Crystal record: HfTa3O8 (Cmmm)

HfTa3O8 was derived from HfZr3O8 (Amm2; itself made from ZrO2 by substitution) by replacing Zr by Ta.

Method
The geometry is from PBEsol (VASP, 520 eV cutoff) under symmetry constraints. Values from the machine-learned potential SevenNet-l3i5 follow a separate relaxation.

Computing times, on virtual CPUs of a shared server
Method | k-points | One run
PBEsol (VASP) | 9×6×6 | 3.2 min on 2 CPUs
LAK (VASP) | 9×6×6 | 4.8 min on 6 CPUs
SevenNet-l3i5 | n/a | 1.5 s on 1 CPU
One run is the wall time to compute the 12-atom cell from scratch, at fixed geometry with those k-points, plus any analysis of its bands, orbitals and charges, which differs between methods.

The density of states is a broadened average over interpolated bands, and can be 20% or more from the value at the Fermi level itself. The orbitals' densities at the program's own Fermi level add up to more than the PBEsol density of states. Two such values in three are over 10% too low, and some by half.

Properties
Formation energy (eV/atom): PBEsol gives −2.717, SevenNet-l3i5 gives −2.620
Volume per atom (Å³): PBEsol gives 10.25, SevenNet-l3i5 gives 10.58
Bulk modulus (GPa): SevenNet-l3i5 gives 248
Density of states within 0.4 eV of E_F (states/eV per atom): PBEsol gives 0.80

It has no band gap in PBEsol, and the states at the Fermi level are mainly Ta d.

Stability
At 0 K, SevenNet-l3i5 finds it unstable, with imaginary vibration at the zone centre (down to 196i cm⁻¹).

Structure
The crystal is orthorhombic (Cmmm). Its primitive cell in extended XYZ format, in Å:
12
Lattice="-3.5126 0 0 0 3.5378 -4.9481 0 -3.5378 -4.9481" pbc="T T T"
O 0 0 -8.63
O 0 0 -1.266
O -1.756 -1.785 -6.203
O -1.756 -1.785 -3.694
O 0 0 -3.686
O 0 0 -6.21
O -1.756 1.785 -6.203
O -1.756 1.785 -3.694
Ta 0 -1.769 -2.474
Ta -1.756 0 0
Ta 0 1.769 -2.474
Hf -1.756 0 -4.948